Computed properties of Mn2PBr (P3m1)

This crystal was modelled from Mn2PI (P3m1; itself made from ZnTe by substitution) by replacing I by Br.

We optimised the atoms and lattice with plane-wave rVV10 in our DFT code, keeping the symmetry. We then ran r2SCAN (VASP) and LDA (VASP) on the result.

Computing times, on virtual CPUs of a shared Intel Xeon (Granite Rapids) server
Method | k-points | One run
rVV10 (our DFT code) | 11×11×6 | 3.1 min on 1 CPU
LDA (VASP) | 11×11×6 | not given
r2SCAN (VASP) | 11×11×6 | not given
HSE03 (our DFT code) | 6×6×3 | 3.3 min on 1 CPU
One run is the wall time to compute the 4-atom cell from scratch, at fixed geometry with those k-points, plus any analysis of its bands, orbitals and charges, which differs between methods.

A machine-learned potential finds that this structure, once disturbed, distorts and gains at least 58 meV per atom. The density of states is a broadened average over interpolated bands, and can be 20% or more from the value at the Fermi level itself. The formation energy's elemental references include the Br2 molecule, antiferromagnetic fcc Mn and orthorhombic P. The Fermi velocity is from interpolated bands, which at times puts it 10 to 20% too low. Bulk Mn2PBr was computed with one antiparallel order, which can lower its symmetry. At its relaxed geometry under rVV10, the parallel order ends about 220 meV per magnetic atom higher, and no other order was tried. The geometry comes from the rVV10 functional, which tends to make lattice constants too large, by up to about 3%.

Property | rVV10 | r2SCAN | LDA
Formation energy (eV/atom) | −0.182 | n/a | n/a
Spin moment per atom (μB) | 0.05 | 0.01 | 0.06
Volume per atom (Å³) | 22.37 | n/a | n/a
Density of states at E_F (states/eV per atom) | 0.49 | 0.27 | 0.57
Mean Fermi velocity (10⁵ m/s) | 1.9 | 1.7 | 1.9

It has no band gap in rVV10, and the states at the Fermi level are mainly Mn d.

The crystal is trigonal (P3m1). Its primitive cell in POSCAR format:
Mn2PBr
1.0
3.9292 0 0
-1.9646 3.4028 0
0 0 6.6922
P Mn Br
1 2 1
Direct
0.3333 0.6667 0.4288
0.3333 0.6667 0.0888
0.6667 0.3333 0.342
0.6667 0.3333 0.8904